Relaxed structures: Sn

The crystal structure of Sn was changed from diamond to P43212 or P63/mmc. The composition was held, and the atoms and the lattice relaxed within each structure's symmetry.

Sn (P43212), relaxed in PBEsol (GPAW):
{"group": "P4_32_12", "cell": {"a": 6.739, "c": 7.806}, "sites": [["Sn", "4a", 0.096, 0.096, 0], ["Sn", "8b", 0.1395, 0.6753, 0.0298]]}
